Relaxed structures: ZrNbC2

Films of ZrNbC2 with (11-20) faces were cut to different thicknesses. Each has the bulk's composition, and bare surfaces. Indices refer to the conventional cell of the ordered crystal (R-3m). On the cubic axes of the simpler crystal in which Zr and Nb aren't told apart, (11-20) is of the type {110}. The in-plane lattice was held at the bulk's, and all atoms relaxed.

The (11-20) surface of ZrNbC2 (R-3m), 4.8 Å film, relaxed in PBEsol (VASP):
12
Lattice="5.5907 0.0011 0 -1.8488 5.2509 0 0 0 16.2147" pbc="T T F"
C 1.065 1.286 6.525
C 2.677 3.966 6.525
Zr -0.924 2.625 6.574
Nb 2.795 0.001 6.707
Zr 0 0 8.107
C 3.714 1.344 8.107
Nb 1.871 2.626 8.107
C 0.028 3.908 8.107
Nb 2.795 0.001 9.508
Zr -0.924 2.625 9.641
C 1.065 1.286 9.69
C 2.677 3.966 9.69

The (11-20) surface of ZrNbC2 (R-3m), 6.4 Å film, relaxed in PBEsol (VASP):
16
Lattice="5.5907 0.0011 0 -1.8488 5.2509 0 0 0 17.8221" pbc="T T F"
C 1.059 1.283 6.554
Zr -0.924 2.625 6.552
C 2.683 3.969 6.554
Nb 2.795 0.001 6.77
C 3.696 1.316 8.046
Nb 1.871 2.626 7.953
C 0.046 3.936 8.046
Zr 0 0 8.068
C 0.97 1.31 9.776
Zr -0.924 2.625 9.754
C 2.772 3.942 9.776
Nb 2.795 0.001 9.869
Nb 1.871 2.626 11.052
Zr 0 0 11.27
C 3.608 1.343 11.268
C 0.134 3.909 11.268

The (11-20) surface of ZrNbC2 (R-3m), 8.0 Å film, relaxed in PBEsol (VASP):
20
Lattice="5.5907 0.0011 0 -1.8488 5.2509 0 0 0 19.4294" pbc="T T F"
C 1.066 1.287 6.552
Zr -0.924 2.625 6.574
C 2.676 3.965 6.552
Nb 2.795 0.001 6.748
Nb 1.871 2.626 8.038
Zr 0 0 8.079
C 3.697 1.315 8.061
C 0.045 3.937 8.061
Nb 2.795 0.001 9.715
C 0.99 1.329 9.715
Zr -0.924 2.625 9.715
C 2.752 3.923 9.715
Zr 0 0 11.351
C 3.697 1.315 11.369
Nb 1.871 2.626 11.392
C 0.045 3.937 11.369
Nb 2.795 0.001 12.682
C 1.066 1.287 12.878
Zr -0.924 2.625 12.855
C 2.676 3.965 12.878

The (11-20) surface of ZrNbC2 (R-3m), 9.6 Å film, relaxed in PBEsol (VASP):
24
Lattice="5.5907 0.0011 0 -1.8488 5.2509 0 0 0 21.0368" pbc="T T F"
Zr -0.924 2.625 6.548
C 1.068 1.283 6.552
C 2.674 3.969 6.552
Nb 2.795 0.001 6.74
Nb 1.871 2.626 8.025
Zr 0 0 8.084
C 3.696 1.314 8.054
C 0.046 3.938 8.054
C 0.993 1.332 9.723
Zr -0.924 2.625 9.712
C 2.749 3.92 9.723
Nb 2.795 0.001 9.776
Zr 0 0 11.324
C 3.673 1.295 11.313
Nb 1.871 2.626 11.261
C 0.069 3.957 11.313
Nb 2.795 0.001 13.011
C 0.971 1.312 12.983
Zr -0.924 2.625 12.952
C 2.771 3.94 12.983
Nb 1.871 2.626 14.297
Zr 0 0 14.489
C 3.599 1.343 14.485
C 0.143 3.909 14.485
